Relaxed structures: RbNbS3

In RbNbS3, one S atom in 18 (site 3 of 4) was replaced by As, I or Bi. All runs used one cell of 30 atoms, in which the atoms and the lattice relaxed.

RbNbS3 (Cm), relaxed in PBEsol (our DFT code):
{"group": "Cm", "cell": {"a": 9.697, "b": 13.642, "c": 6.109, "beta": 128.96}, "sites": [["Nb", "2a", 0.4917, 0, 0.5095], ["Nb", "2a", 0.4946, 0, 0.0124], ["Rb", "4b", 0.0012, 0.1727, 0.0029], ["S", "2a", 0.2415, 0, 0.4952], ["S", "2a", 0.2416, 0, 0.9932], ["S", "4b", 0.1183, 0.3795, 0.8701], ["S", "4b", 0.1187, 0.3796, 0.3715]]}

RbNbS3 (Cm), relaxed in vdW-DF3-opt2 (Quantum ESPRESSO):
{"group": "Cm", "cell": {"a": 9.504, "b": 13.858, "c": 6.195, "beta": 130.53}, "sites": [["Nb", "2a", 0.4894, 0, 0.5109], ["Nb", "2a", 0.4926, 0, 0.0141], ["Rb", "4b", 0.0114, 0.1777, 0.0118], ["S", "2a", 0.2273, 0, 0.4813], ["S", "2a", 0.2274, 0, 0.9769], ["S", "4b", 0.1215, 0.381, 0.8724], ["S", "4b", 0.1217, 0.3809, 0.3738]]}

RbNbS3 (Cm), relaxed in r2SCAN (our DFT code):
{"group": "Cm", "cell": {"a": 9.804, "b": 13.788, "c": 6.261, "beta": 129.55}, "sites": [["Nb", "2a", 0.4915, 0, 0.5163], ["Nb", "2a", 0.4945, 0, 0.0195], ["Rb", "4b", 0.0022, 0.1736, 0.0019], ["S", "2a", 0.2421, 0, 0.4943], ["S", "2a", 0.2425, 0, 0.9925], ["S", "4b", 0.1173, 0.381, 0.8674], ["S", "4b", 0.118, 0.381, 0.369]]}

RbNbS3 (Cm), relaxed in HSE06 (our DFT code):
{"group": "Cm", "cell": {"a": 9.847, "b": 13.8, "c": 6.222, "beta": 129.07}, "sites": [["Nb", "2a", 0.4919, 0, 0.5181], ["Nb", "2a", 0.4948, 0, 0.0211], ["Rb", "4b", 0.0003, 0.1727, 0.9993], ["S", "2a", 0.2465, 0, 0.498], ["S", "2a", 0.2469, 0, 0.9968], ["S", "4b", 0.116, 0.3816, 0.866], ["S", "4b", 0.1165, 0.3817, 0.3673]]}

As substituting for S (site 3 of 4) in RbNbS3 (Cm), 1 in 18, spin-polarized, relaxed in PBEsol (our DFT code) (doubtful: the result may have an error that comes from the set-up or the analysis):
30
Lattice="-0.9558 -6.891 -4.6915 -1.0933 6.9198 -4.7036 13.5367 -0.1335 -4.6857" pbc="T T T"
S 11.867 0.153 -11.837
S 4.538 1.481 -9.948
S 4.361 -1.81 -9.791
Rb 12.423 -4.57 -9.454
Nb 12.285 0.188 -9.456
S 0.351 0.29 -9.52
S 9.943 -0.216 -9.44
Nb 2.796 -0.047 -9.39
Rb 7.592 -2.649 -9.292
Rb 7.761 2.211 -9.292
S 12.527 -1.555 -7.828
S 11.931 1.75 -7.72
S 2.63 1.699 -7.636
S 7.311 4.96 -7.594
S 7.574 -5.561 -7.525
S 2.152 -1.624 -7.44
Nb 0.749 0.333 -7.181
S 8.106 -0.254 -7.023
Nb 10.478 -0.147 -7.029
Nb 5.685 6.661 -6.99
S 10.445 -1.864 -5.369
S 0.44 1.949 -5.411
S 10.282 1.44 -5.253
As 0.7 -1.486 -5.216
Rb 4.083 -2.555 -4.749
S 6.26 -0.149 -4.658
Rb -1.011 4.761 -4.699
Nb 8.672 -0.283 -4.623
Rb 3.712 2.232 -4.557
S 4.34 -0.185 -2.34

As substituting for S (site 3 of 4) in RbNbS3 (Cm), 1 in 18, spin-polarized, relaxed in HSE06 (our DFT code) (doubtful: the result may have an error that comes from the set-up or the analysis):
30
Lattice="-0.9642 -6.9899 -4.7625 -1.1533 7.008 -4.7482 13.7561 -0.1927 -4.6928" pbc="T T T"
S 12.082 0.04 -11.907
S 4.555 1.46 -10.057
S 4.388 -1.84 -9.866
S 0.357 0.264 -9.606
Rb 12.589 -4.759 -9.517
S 10.118 -0.221 -9.486
Nb 2.838 -0.073 -9.515
Nb 12.459 0.126 -9.518
Rb 7.702 -2.699 -9.393
Rb 7.851 2.218 -9.381
S 12.761 -1.623 -7.975
S 12.105 1.685 -7.793
S 2.636 1.657 -7.71
S 7.364 5.014 -7.652
S 7.685 -5.685 -7.596
S 2.098 -1.684 -7.471
Nb 0.754 0.31 -7.288
S 8.238 -0.267 -7.051
Nb 10.569 -0.159 -7.028
Nb 5.722 6.726 -7.016
S 0.417 1.911 -5.488
S 10.605 -1.871 -5.418
As 0.753 -1.569 -5.33
S 10.399 1.428 -5.299
Rb 4.206 -2.624 -4.77
Rb -1.063 4.8 -4.791
S 6.375 -0.163 -4.661
Nb 8.756 -0.301 -4.589
Rb 3.762 2.221 -4.601
S 4.437 -0.209 -2.329

I substituting for S (site 3 of 4) in RbNbS3 (Cm), 1 in 18, relaxed in PBEsol (our DFT code):
30
Lattice="-0.8349 -6.9512 -4.8871 -1.1212 6.6756 -4.4275 13.8536 -0.4366 -4.8531" pbc="T T T"
S 4.657 -1.945 -9.961
S 4.692 1.272 -9.976
Rb 8.015 -2.715 -9.658
S 10.364 -0.288 -9.605
Nb 2.961 -0.311 -9.46
Nb 12.717 -0.705 -9.408
S 0.466 -0.335 -9.392
Rb 12.696 -5.42 -9.339
Rb 7.877 1.993 -9.313
S 7.897 -5.551 -7.859
S 12.153 -2.312 -7.752
S 12.611 1.005 -7.704
S 2.532 1.376 -7.719
S 2.71 -1.947 -7.611
S 7.17 4.776 -7.588
Nb 6.027 -7.014 -7.373
S 8.296 -0.442 -7.204
Nb 1.022 -0.378 -7.077
Nb 10.696 -0.394 -7.146
S -1.388 -0.806 -6.91
S 10.463 1.417 -5.548
S 0.662 1.21 -5.257
S 10.562 -1.822 -5.209
Rb 4.643 -2.508 -4.916
S 6.387 0.188 -4.855
Nb 8.791 -0.181 -4.814
I 1.094 -2.137 -4.683
Rb 3.748 2.238 -4.684
Rb -0.994 4.16 -4.654
S 4.405 -0.104 -2.484

I substituting for S (site 3 of 4) in RbNbS3 (Cm), 1 in 18, relaxed in HSE06 (our DFT code):
30
Lattice="-0.8293 -7.0239 -4.9474 -1.1751 6.7796 -4.5201 14.1188 -0.4837 -4.9138" pbc="T T T"
S 4.713 -1.94 -10.111
S 4.745 1.272 -10.141
Rb 8.167 -2.732 -9.777
S 10.586 -0.271 -9.718
Nb 12.946 -0.723 -9.563
Nb 3.058 -0.313 -9.646
Rb 12.917 -5.544 -9.459
S 0.504 -0.3 -9.513
Rb 8 2.032 -9.45
S 8.012 -5.633 -7.971
S 12.361 -2.295 -7.879
S 12.811 0.996 -7.835
S 2.605 1.339 -7.807
S 2.708 -1.954 -7.748
S 7.312 4.89 -7.692
S 8.493 -0.434 -7.282
Nb 10.911 -0.384 -7.267
Nb 1.067 -0.372 -7.239
S -1.384 -0.766 -6.992
S 10.625 1.413 -5.62
S 10.749 -1.807 -5.296
S 0.659 1.175 -5.343
Rb 4.634 -2.579 -4.975
Nb 8.99 -0.198 -4.913
S 6.53 0.092 -4.882
I 1.056 -2.186 -4.779
Rb -1.009 4.228 -4.775
Rb 3.814 2.222 -4.729
Nb 7.038 -0.103 -2.557
S 4.528 -0.127 -2.475

Bi substituting for S (site 3 of 4) in RbNbS3 (Cm), 1 in 18, spin-polarized, relaxed in PBEsol (our DFT code) (doubtful: the result may have an error that comes from the set-up or the analysis):
30
Lattice="-0.7335 -7.1172 -4.8264 -1.1426 6.8644 -4.3486 13.5631 -0.5617 -4.8439" pbc="T T T"
S 12.004 -0.804 -11.862
S 4.743 1.123 -9.862
Rb 12.581 -5.271 -9.588
S 4.489 -2.131 -9.582
S 9.988 -0.78 -9.457
Nb 12.338 -0.455 -9.493
Rb 7.707 -3.273 -9.36
S 0.463 -0.143 -9.448
Nb 2.946 -0.338 -9.327
Rb 7.911 1.776 -9.003
S 12.486 -2.213 -7.88
S 12.059 1.141 -7.788
S 2.6 1.537 -7.714
S 8.082 -6.207 -7.599
S 6.922 4.522 -7.427
S 2.32 -1.826 -7.217
Nb 0.844 0.063 -7.124
S 8.107 -0.842 -7.045
Nb 10.48 -0.644 -7.036
Nb 5.663 6.482 -6.72
S 10.212 1.124 -5.461
S 0.36 1.776 -5.487
S 10.501 -2.203 -5.255
Rb 4.874 -2.742 -5.076
Nb 8.673 -0.595 -4.656
S 6.344 0.051 -4.724
Bi 1.251 -1.551 -4.61
Rb 3.576 2.155 -4.584
Rb -0.995 4.541 -4.43
S 4.353 -0.292 -2.477
